Relaxed structures: Ge3STe2

Films of Ge3STe2 with (010) faces were cut to different thicknesses. Each has the bulk's composition, and bare surfaces. Indices refer to the conventional cell of the ordered crystal (Cm). On the hexagonal axes of the simpler crystal in which S and Te aren't told apart, (010) is of the type {11-20}. The in-plane lattice was held at the bulk's, and all atoms relaxed.

The (010) surface of Ge3STe2 (Cm), 4.0 Å film, relaxed in PBEsol (GPAW):
12
Lattice="9.7845 0.0008 0 -0.1208 7.2017 0 0 0 15.0208" pbc="T T F"
Te 4.745 3.787 6.339
Te 8.252 1.3 6.375
Ge -0.022 3.657 6.685
Ge 3.023 1.178 6.784
Ge 6.358 6.057 6.938
S 1.528 6.233 6.868
Ge 6.419 2.456 8.083
S 1.588 2.632 8.153
Ge 2.962 4.779 8.237
Ge 0.038 0.056 8.336
Te 8.192 4.901 8.646
Te 4.806 0.186 8.682

The (010) surface of Ge3STe2 (Cm), 6.1 Å film, relaxed in PBEsol (GPAW):
18
Lattice="9.7845 0.0008 0 -0.1208 7.2017 0 0 0 17.0416" pbc="T T F"
Te 8.205 1.472 6.459
Te 4.767 3.821 6.515
Ge 6.271 5.891 6.609
Ge 2.846 1.055 6.669
Ge 0.08 3.412 6.729
S 1.543 6.371 6.781
Ge 0.087 0.188 8.521
Te 4.867 0.168 8.521
S 1.606 2.419 8.521
Ge 6.524 2.606 8.521
Te 8.206 4.948 8.521
Ge 3.058 5.058 8.521
Ge 0.08 3.412 10.313
S 1.543 6.371 10.26
Ge 2.846 1.055 10.372
Ge 6.271 5.891 10.433
Te 4.767 3.821 10.526
Te 8.205 1.472 10.582

The (010) surface of Ge3STe2 (Cm), 8.1 Å film, relaxed in PBEsol (GPAW):
24
Lattice="9.7845 0.0008 0 -0.1208 7.2017 0 0 0 19.0624" pbc="T T F"
Te 8.295 1.352 6.337
Te 4.705 3.793 6.302
Ge 6.295 6.016 6.712
S 1.553 6.283 6.747
Ge 2.914 1.175 6.818
Ge 0.082 3.563 6.785
Ge 6.433 2.462 8.078
Ge 2.98 4.834 8.203
Ge 0.073 0.071 8.282
S 1.601 2.566 8.416
Te 8.113 4.971 8.514
Te 4.844 0.137 8.57
Te 8.173 1.37 10.548
Te 4.784 3.738 10.493
S 1.541 6.167 10.647
Ge 0.013 3.672 10.781
Ge 3.04 1.233 10.859
Ge 6.372 6.063 10.984
Ge 2.854 4.776 12.245
S 1.613 2.682 12.316
Ge 0.022 7.164 12.278
Ge 6.355 2.416 12.351
Te 8.235 4.953 12.726
Te 4.766 0.192 12.76
